Relaxed structures: MoPt3

In MoPt3, a fraction x of the Mo atoms was replaced by Nb. Every composition used one cell of 8 atoms with 2 of these sites, and the atoms and the lattice relaxed.

MoPt3 (P63/mmc), relaxed in GAM (VASP):
{"group": "P6_3/mmc", "cell": {"a": 5.58, "c": 4.62}, "sites": [["Mo", "2c", "1/3", "2/3", 0.25], ["Pt", "6h", 0.1707, 0.3414, 0.75]]}

NbMoPt6 (P-6m2), relaxed in GAM (VASP):
{"group": "P-6m2", "cell": {"a": 5.602, "c": 4.647}, "sites": [["Mo", "1d", "1/3", "2/3", 0.5], ["Nb", "1a", 0, 0, 0], ["Pt", "3j", 0.0079, 0.504, 0], ["Pt", "3k", 0.3293, 0.1646, 0.5]]}

NbMoPt6 (P-6m2), relaxed in HSE06 (our DFT code):
{"group": "P-6m2", "cell": {"a": 5.514, "c": 4.637}, "sites": [["Mo", "1d", "1/3", "2/3", 0.5], ["Nb", "1a", 0, 0, 0], ["Pt", "3j", 0.0092, 0.5046, 0], ["Pt", "3k", 0.3288, 0.1644, 0.5]]}

NbPt3 (P63/mmc), relaxed in HSE06 (our DFT code):
{"group": "P6_3/mmc", "cell": {"a": 5.543, "c": 4.652}, "sites": [["Nb", "2c", "1/3", "2/3", 0.25], ["Pt", "6h", 0.1688, 0.3376, 0.75]]}
